Relaxed structures: WMoS2Se2

In WMoS2Se2, every W atom was replaced by Ti, Ta or Re. Each began in the structure of WMoS2Se2, and the atoms and the lattice relaxed within its symmetry.

TiMoS2Se2 (P3m1), relaxed in PBE+D3(BJ) (GPAW):
{"group": "P3m1", "cell": {"a": 3.28, "c": 24.49}, "sites": [["Mo", "1a", 0, 0, 0.6228], ["Mo", "1b", "1/3", "2/3", 0.3714], ["S", "1a", 0, 0, 0.31], ["S", "1b", "1/3", "2/3", 0.1934], ["S", "1b", "1/3", "2/3", 0.5606], ["S", "1b", "1/3", "2/3", 0.685], ["Se", "1a", 0, 0, 0.4403], ["Se", "1a", 0, 0, 0.8048], ["Se", "1a", 0, 0, 0.9409], ["Se", "1b", "1/3", "2/3", 0.064], ["Ti", "1a", 0, 0, 0.1339], ["Ti", "1b", "1/3", "2/3", 0.873]]}

TaMoS2Se2 (P3m1), relaxed in PBE+D3(BJ) (GPAW):
{"group": "P3m1", "cell": {"a": 3.287, "c": 24.713}, "sites": [["Mo", "1a", 0, 0, 0.6221], ["Mo", "1b", "1/3", "2/3", 0.3729], ["S", "1a", 0, 0, 0.312], ["S", "1b", "1/3", "2/3", 0.196], ["S", "1b", "1/3", "2/3", 0.5605], ["S", "1b", "1/3", "2/3", 0.6837], ["Se", "1a", 0, 0, 0.441], ["Se", "1a", 0, 0, 0.8019], ["Se", "1a", 0, 0, 0.942], ["Se", "1b", "1/3", "2/3", 0.0625], ["Ta", "1a", 0, 0, 0.1334], ["Ta", "1b", "1/3", "2/3", 0.8721]]}

ReMoS2Se2 (P3m1), unstable to distortion according to a learned potential, relaxed in PBE+D3(BJ) (GPAW):
{"group": "P3m1", "cell": {"a": 3.177, "c": 24.818}, "sites": [["Mo", "1a", 0, 0, 0.6233], ["Mo", "1b", "1/3", "2/3", 0.3721], ["Re", "1a", 0, 0, 0.1336], ["Re", "1b", "1/3", "2/3", 0.8725], ["S", "1a", 0, 0, 0.31], ["S", "1b", "1/3", "2/3", 0.1934], ["S", "1b", "1/3", "2/3", 0.5605], ["S", "1b", "1/3", "2/3", 0.6862], ["Se", "1a", 0, 0, 0.4416], ["Se", "1a", 0, 0, 0.8032], ["Se", "1a", 0, 0, 0.9432], ["Se", "1b", "1/3", "2/3", 0.0604]]}

TiMoS2Se2 (P3m1), held on the lattice of WMoS2Se2, relaxed in PBE+D3(BJ) (GPAW):
{"group": "P3m1", "cell": {"a": 3.212, "c": 24.845}, "sites": [["Mo", "1a", 0, 0, 0.6222], ["Mo", "1b", "1/3", "2/3", 0.3716], ["S", "1a", 0, 0, 0.3101], ["S", "1b", "1/3", "2/3", 0.1939], ["S", "1b", "1/3", "2/3", 0.56], ["S", "1b", "1/3", "2/3", 0.6844], ["Se", "1a", 0, 0, 0.4405], ["Se", "1a", 0, 0, 0.8043], ["Se", "1a", 0, 0, 0.9411], ["Se", "1b", "1/3", "2/3", 0.0645], ["Ti", "1a", 0, 0, 0.1345], ["Ti", "1b", "1/3", "2/3", 0.8729]]}
